Relaxed structures: Mn2CoGa

In Mn2CoGa, one Co atom in 8 was replaced by Cu or Pt. All runs used one cell of 32 atoms, in which the atoms and the lattice relaxed.

Mn2CoGa (F-43m), spin-polarized, relaxed in r2SCAN+rVV10:
{"group": "F-43m", "cell": {"a": 5.872}, "sites": [["Co", "4b", 0, 0, 0.5], ["Ga", "4c", 0.25, 0.25, 0.25], ["Mn", "4a", 0, 0, 0], ["Mn", "4d", 0.25, 0.25, 0.75]]}

Cu substituting for Co in Mn2CoGa (F-43m), 1 in 8, spin-polarized, relaxed in r2SCAN:
{"group": "F-43m", "cell": {"a": 11.862}, "sites": [["Co", "4c", 0.25, 0.25, 0.25], ["Co", "24f", 0, 0, 0.2501], ["Cu", "4d", 0.25, 0.25, 0.75], ["Ga", "16e", 0.1233, 0.1233, 0.8767], ["Ga", "16e", 0.1249, 0.1249, 0.3751], ["Mn", "4a", 0, 0, 0], ["Mn", "4b", 0, 0, 0.5], ["Mn", "16e", 0.1235, 0.1235, 0.6235], ["Mn", "16e", 0.1249, 0.1249, 0.1249], ["Mn", "24g", 0.0017, 0.25, 0.25]]}

Cu substituting for Co in Mn2CoGa (F-43m), 1 in 8, spin-polarized, relaxed in PBEsol (doubtful):
{"group": "F-43m", "cell": {"a": 11.36}, "sites": [["Co", "4c", 0.25, 0.25, 0.25], ["Co", "24f", 0, 0, 0.2499], ["Cu", "4d", 0.25, 0.25, 0.75], ["Ga", "16e", 0.1241, 0.1241, 0.8759], ["Ga", "16e", 0.1252, 0.1252, 0.3748], ["Mn", "4a", 0, 0, 0], ["Mn", "4b", 0, 0, 0.5], ["Mn", "16e", 0.1239, 0.1239, 0.6239], ["Mn", "16e", 0.1249, 0.1249, 0.1249], ["Mn", "24g", 0.0004, 0.25, 0.25]]}

Cu substituting for Co in Mn2CoGa (F-43m), 1 in 8, spin-polarized, relaxed in r2SCAN+rVV10:
{"group": "F-43m", "cell": {"a": 11.821}, "sites": [["Co", "4c", 0.25, 0.25, 0.25], ["Co", "24f", 0, 0, 0.2502], ["Cu", "4d", 0.25, 0.25, 0.75], ["Ga", "16e", 0.1233, 0.1233, 0.8767], ["Ga", "16e", 0.1251, 0.1251, 0.3749], ["Mn", "4a", 0, 0, 0], ["Mn", "4b", 0, 0, 0.5], ["Mn", "16e", 0.1234, 0.1234, 0.6234], ["Mn", "16e", 0.1251, 0.1251, 0.1251], ["Mn", "24g", 0.0013, 0.25, 0.25]]}

Pt substituting for Co in Mn2CoGa (F-43m), 1 in 8, spin-polarized, relaxed in r2SCAN:
{"group": "F-43m", "cell": {"a": 11.874}, "sites": [["Co", "4c", 0.25, 0.25, 0.25], ["Co", "24f", 0, 0, 0.2505], ["Ga", "16e", 0.1215, 0.1215, 0.8785], ["Ga", "16e", 0.1253, 0.1253, 0.3747], ["Mn", "4a", 0, 0, 0], ["Mn", "4b", 0, 0, 0.5], ["Mn", "16e", 0.1218, 0.1218, 0.6218], ["Mn", "16e", 0.1253, 0.1253, 0.1253], ["Mn", "24g", 0.0001, 0.25, 0.75], ["Pt", "4d", 0.25, 0.25, 0.75]]}

Pt substituting for Co in Mn2CoGa (F-43m), 1 in 8, spin-polarized, relaxed in PBEsol (doubtful):
{"group": "F-43m", "cell": {"a": 11.396}, "sites": [["Co", "4c", 0.25, 0.25, 0.25], ["Co", "24f", 0, 0, 0.2503], ["Ga", "16e", 0.1212, 0.1212, 0.8788], ["Ga", "16e", 0.1254, 0.1254, 0.3746], ["Mn", "4a", 0, 0, 0], ["Mn", "4b", 0, 0, 0.5], ["Mn", "16e", 0.1205, 0.1205, 0.6205], ["Mn", "16e", 0.1252, 0.1252, 0.1252], ["Mn", "24g", 0.0001, 0.25, 0.25], ["Pt", "4d", 0.25, 0.25, 0.75]]}

Pt substituting for Co in Mn2CoGa (F-43m), 1 in 8, spin-polarized, relaxed in r2SCAN+rVV10:
{"group": "F-43m", "cell": {"a": 11.834}, "sites": [["Co", "4c", 0.25, 0.25, 0.25], ["Co", "24f", 0, 0, 0.2506], ["Ga", "16e", 0.1215, 0.1215, 0.8785], ["Ga", "16e", 0.1254, 0.1254, 0.3746], ["Mn", "4a", 0, 0, 0], ["Mn", "4b", 0, 0, 0.5], ["Mn", "16e", 0.1217, 0.1217, 0.6217], ["Mn", "16e", 0.1254, 0.1254, 0.1254], ["Mn", "24g", 0.0004, 0.25, 0.75], ["Pt", "4d", 0.25, 0.25, 0.75]]}
